Relaxed structures: CuCrAsBr

In CuCrAsBr, every Br atom was replaced by Cl or I. Each began in the structure of CuCrAsBr, and the atoms and the lattice relaxed within its symmetry.

CuCrAsBr (R3m), spin-polarized, relaxed in PBE (VASP):
{"group": "R3m", "cell": {"a": 3.709, "c": 20.795}, "sites": [["As", "3a", 0, 0, 0.7359], ["Br", "3a", 0, 0, 0.2514], ["Cr", "3a", 0, 0, 0.0105], ["Cu", "3a", 0, 0, 0.8459]]}

CuCrAsCl (R3m), held on the lattice of CuCrAsBr, spin-polarized, relaxed in PBE (VASP):
{"group": "R3m", "cell": {"a": 3.709, "c": 20.795}, "sites": [["As", "3a", 0, 0, 0.7358], ["Cl", "3a", 0, 0, 0.252], ["Cr", "3a", 0, 0, 0.0092], ["Cu", "3a", 0, 0, 0.8467]]}
